Crystal record: HfZrGa2 (P21/c)

HfZrGa2 was built from HfZrGa2 (I-4m2) by rearranging the Zr and Hf atoms into a pattern of space group P21/c.

How was it computed?
r2SCAN: meta-GGA DFT (VASP), gave the structure
PET-MAD-S 1.6: machine-learned potential, relaxed for itself

Computing times, on virtual CPUs of a shared Intel Xeon server
Method | k-points | One run
r2SCAN (VASP) | 6×6×6 | not given
r2SCAN (GPAW) | 6×6×6 | 19 min on 8 CPUs
HSE06 (VASP) | 3×3×3 | not given
PET-MAD-S 1.6 | n/a | under 1 s on 1 CPU
One run is the wall time to compute the 16-atom cell from scratch, at fixed geometry with those k-points, plus any analysis of its bands, orbitals and charges, which differs between methods.

What does the calculation predict?
Method | Formation energy (eV/atom) | Volume per atom (Å³) | Bulk modulus (GPa)
r2SCAN | −0.668 | 18.76 | n/a
PET-MAD-S 1.6 | −0.663 | 18.83 | 114

It has no band gap in r2SCAN.

What is known of its stability?
At 0 K, PET-MAD-S 1.6 finds no imaginary vibration in a supercell of 64 atoms.

Where are the atoms?
The crystal is monoclinic (P21/c). Its primitive cell in POSCAR format:
HfZrGa2
1.0
3.8484 3.8484 -0.0009
3.8483 -3.8483 0
-1.9231 -1.9231 -10.1333
Ga Zr Hf
8 4 4
Direct
0.666 0.0001 0.3308
0.1653 0.4998 0.3325
0.8352 0.5001 0.6717
0.336 0.9998 0.6701
0.6653 0.2502 0.8325
0.166 0.7499 0.8308
0.3352 0.2499 0.1717
0.836 0.7502 0.1701
0.1973 0.2498 0.8956
0.304 0.7498 0.1069
0.804 0.0002 0.6069
0.6973 0.5002 0.3956
0.6976 0.7502 0.8948
0.8037 0.2502 0.1078
0.3037 0.4998 0.6078
0.1976 0.9998 0.3948